Li5F3Br2 (R-3m)

The starting structure is that of LiF (Fm-3m), with 2/5 of the F replaced by Br in one ordered arrangement.

The geometry is from PBEsol (Quantum ESPRESSO, 45 Ry cutoff) under symmetry constraints. Single-point runs followed with the hybrid HSE06 (VASP) and r2SCAN (VASP). Values from the machine-learned potential PET-MAD-S 1.6+D3(BJ) follow a separate relaxation.

Computing times, on virtual CPUs of a shared Intel Xeon server
Method | k-points | One run
PBEsol (Quantum ESPRESSO) | 8×8×8 | 2.7 min on 2 CPUs
r2SCAN (VASP) | 8×8×8 | not given
HSE06 (VASP) | 5×5×5 | not given
PET-MAD-S 1.6+D3(BJ) | n/a | under 1 s on 1 CPU
One run is the wall time to compute the 10-atom cell from scratch, at fixed geometry with those k-points, plus any analysis of its bands, orbitals and charges, which differs between methods.

A machine-learned potential finds that this structure, once disturbed, distorts and gains at least 121 meV per atom. The formation energy's elemental references include the Br2 molecule.

Band gap (eV): PBEsol gives 3.03, HSE06 gives 4.44, r2SCAN gives 3.81
Formation energy (eV/atom): PBEsol gives −2.254, PET-MAD-S 1.6+D3(BJ) gives −2.490
Volume per atom (Å³): PBEsol gives 12.77, PET-MAD-S 1.6+D3(BJ) gives 12.62
Harmonic-mean electron mass (m_e): PBEsol gives 0.671, r2SCAN gives 0.675
Harmonic-mean hole mass (m_e): PBEsol gives 0.61, r2SCAN gives 0.64

In PBEsol the gap is direct; the valence edge is mainly Br p.

At 0 K, PET-MAD-S 1.6+D3(BJ) finds it unstable against strain.

data_Li5F3Br2
_symmetry_space_group_name_H-M 'R-3m'
_symmetry_Int_Tables_number 166
_cell_length_a 3.348
_cell_length_b 3.348
_cell_length_c 39.466
_cell_angle_alpha 90
_cell_angle_beta 90
_cell_angle_gamma 120
loop_
_atom_site_label
_atom_site_fract_x
_atom_site_fract_y
_atom_site_fract_z
Li1 0 0 0
Li2 0 0 0.3874
Li3 0 0 0.1943
F1 0 0 0.3067
F2 0 0 0.5
Br1 0 0 0.0966